Relaxed structures from a DFT study of Si (Fd-3m) with Sb on 3.12% of the Si sites (1.5×10²¹ cm⁻³); periodic array of neutral dopants, at the undoped r2SCAN lattice

They can include metastable forms, forms that only their symmetry keeps from distorting, and reference structures, such as a clean host or a free molecule. Many lattices were held, and may come from another functional.

A doped cell (Si31Sb), relaxed in r2SCAN on the undoped crystal's lattice:
{"group": "I-43m", "cell": {"a": 10.889}, "sites": [["Sb", "2a", 0, 0, 0], ["Si", "6b", 0, 0, 0.5], ["Si", "8c", 0.1357, 0.1357, 0.8643], ["Si", "24g", 0.0012, 0.2526, 0.2526], ["Si", "24g", 0.1238, 0.1238, 0.3753]]}
